Relaxed structures: Ti2Co3Sn2

In Ti2Co3Sn2, one Co atom in 12 (site 2 of 3) was replaced by Al or Fe. All runs used one cell of 28 atoms, in which the atoms and the lattice relaxed.

Ti2Co3Sn2 (R3m), spin-polarized, relaxed in r2SCAN:
{"group": "R3m", "cell": {"a": 4.23, "c": 20.524}, "sites": [["Co", "3a", 0, 0, 0.1261], ["Co", "3a", 0, 0, 0.62], ["Co", "3a", 0, 0, 0.871], ["Sn", "3a", 0, 0, 0.2527], ["Sn", "3a", 0, 0, 0.7438], ["Ti", "3a", 0, 0, 0.4936], ["Ti", "3a", 0, 0, 0]]}

Ti2Co3Sn2 (R3m), spin-polarized, relaxed in r2SCAN+rVV10:
{"group": "R3m", "cell": {"a": 4.216, "c": 20.448}, "sites": [["Co", "3a", 0, 0, 0.1289], ["Co", "3a", 0, 0, 0.3801], ["Co", "3a", 0, 0, 0.874], ["Sn", "3a", 0, 0, 0.2562], ["Sn", "3a", 0, 0, 0.7473], ["Ti", "3a", 0, 0, 0.5065], ["Ti", "3a", 0, 0, 0.9999]]}

Al substituting for Co (site 2 of 3) in Ti2Co3Sn2 (R3m), 1 in 12, spin-polarized, relaxed in r2SCAN:
{"group": "R3m", "cell": {"a": 8.53, "c": 20.711}, "sites": [["Al", "3a", 0, 0, 0.8842], ["Co", "3a", 0, 0, 0.3759], ["Co", "3a", 0, 0, 0.6296], ["Co", "9b", 0.0036, 0.5018, 0.8787], ["Co", "9b", 0.0123, 0.5062, 0.6246], ["Co", "9b", 0.1668, 0.3337, 0.7093], ["Sn", "3a", 0, 0, 0.2522], ["Sn", "3a", 0, 0, 0.7543], ["Sn", "9b", 0.0153, 0.5077, 0.2495], ["Sn", "9b", 0.1703, 0.3406, 0.0875], ["Ti", "3a", 0, 0, 0.0169], ["Ti", "3a", 0, 0, 0.498], ["Ti", "9b", 0.0015, 0.5008, 0.0063], ["Ti", "9b", 0.1788, 0.3576, 0.831]]}

Al substituting for Co (site 2 of 3) in Ti2Co3Sn2 (R3m), 1 in 12, spin-polarized, relaxed in PBEsol:
{"group": "R3m", "cell": {"a": 8.464, "c": 20.502}, "sites": [["Al", "3a", 0, 0, 0.8863], ["Co", "3a", 0, 0, 0.3762], ["Co", "3a", 0, 0, 0.6301], ["Co", "9b", 0.0042, 0.5021, 0.8792], ["Co", "9b", 0.0148, 0.5074, 0.6239], ["Co", "9b", 0.1667, 0.3334, 0.7086], ["Sn", "3a", 0, 0, 0.2519], ["Sn", "3a", 0, 0, 0.755], ["Sn", "9b", 0.0157, 0.5079, 0.2487], ["Sn", "9b", 0.17, 0.34, 0.0877], ["Ti", "3a", 0, 0, 0.0173], ["Ti", "3a", 0, 0, 0.4979], ["Ti", "9b", 0.0016, 0.5008, 0.006], ["Ti", "9b", 0.177, 0.354, 0.8314]]}

Al substituting for Co (site 2 of 3) in Ti2Co3Sn2 (R3m), 1 in 12, spin-polarized, relaxed in r2SCAN+rVV10:
{"group": "R3m", "cell": {"a": 8.505, "c": 20.634}, "sites": [["Al", "3a", 0, 0, 0.8843], ["Co", "3a", 0, 0, 0.3758], ["Co", "3a", 0, 0, 0.6295], ["Co", "9b", 0.0035, 0.5017, 0.8788], ["Co", "9b", 0.0122, 0.5061, 0.6246], ["Co", "9b", 0.1668, 0.3337, 0.7092], ["Sn", "3a", 0, 0, 0.252], ["Sn", "3a", 0, 0, 0.7543], ["Sn", "9b", 0.0152, 0.5076, 0.2493], ["Sn", "9b", 0.1704, 0.3407, 0.0876], ["Ti", "3a", 0, 0, 0.0171], ["Ti", "3a", 0, 0, 0.4979], ["Ti", "9b", 0.0015, 0.5008, 0.0063], ["Ti", "9b", 0.1786, 0.3571, 0.8309]]}

Fe substituting for Co (site 2 of 3) in Ti2Co3Sn2 (R3m), 1 in 12, spin-polarized, relaxed in r2SCAN (doubtful):
{"group": "R3m", "cell": {"a": 8.468, "c": 20.556}, "sites": [["Co", "3a", 0, 0, 0.3734], ["Co", "3a", 0, 0, 0.6279], ["Co", "9b", 0, 0.5, 0.375], ["Co", "9b", 0.1669, 0.3337, 0.9616], ["Co", "9b", 0.1672, 0.3344, 0.2135], ["Fe", "3a", 0, 0, 0.881], ["Sn", "3a", 0, 0, 0.2477], ["Sn", "3a", 0, 0, 0.7567], ["Sn", "9b", 0.167, 0.3341, 0.5811], ["Sn", "9b", 0.1678, 0.3356, 0.0889], ["Ti", "3a", 0, 0, 0.0084], ["Ti", "3a", 0, 0, 0.5009], ["Ti", "9b", 0.1681, 0.3362, 0.3393], ["Ti", "9b", 0.1691, 0.3383, 0.8323]]}

Fe substituting for Co (site 2 of 3) in Ti2Co3Sn2 (R3m), 1 in 12, spin-polarized, relaxed in PBEsol:
{"group": "R3m", "cell": {"a": 8.388, "c": 20.332}, "sites": [["Co", "3a", 0, 0, 0.1276], ["Co", "3a", 0, 0, 0.8742], ["Co", "9b", 0.0001, 0.5, 0.8746], ["Co", "9b", 0.0003, 0.5001, 0.1274], ["Co", "9b", 0.167, 0.3339, 0.7147], ["Fe", "3a", 0, 0, 0.3817], ["Sn", "3a", 0, 0, 0.256], ["Sn", "3a", 0, 0, 0.7464], ["Sn", "9b", 0.0008, 0.5004, 0.7474], ["Sn", "9b", 0.001, 0.5005, 0.2563], ["Ti", "3a", 0, 0, 0.5063], ["Ti", "3a", 0, 0, 0.9996], ["Ti", "9b", 0.0001, 0.5001, 0.5062], ["Ti", "9b", 0.0043, 0.5021, 0.9998]]}

Fe substituting for Co (site 2 of 3) in Ti2Co3Sn2 (R3m), 1 in 12, spin-polarized, relaxed in r2SCAN+rVV10:
{"group": "R3m", "cell": {"a": 8.436, "c": 20.464}, "sites": [["Co", "3a", 0, 0, 0.1287], ["Co", "3a", 0, 0, 0.8742], ["Co", "9b", 0.1667, 0.3335, 0.2069], ["Co", "9b", 0.1669, 0.3337, 0.7139], ["Co", "9b", 0.1671, 0.3342, 0.4624], ["Fe", "3a", 0, 0, 0.3794], ["Sn", "3a", 0, 0, 0.2555], ["Sn", "3a", 0, 0, 0.747], ["Sn", "9b", 0.0008, 0.5004, 0.7474], ["Sn", "9b", 0.0012, 0.5006, 0.2564], ["Ti", "3a", 0, 0, 0.5059], ["Ti", "3a", 0, 0, 0.9996], ["Ti", "9b", 0.0005, 0.5003, 0.5065], ["Ti", "9b", 0.0032, 0.5016, 0.0001]]}
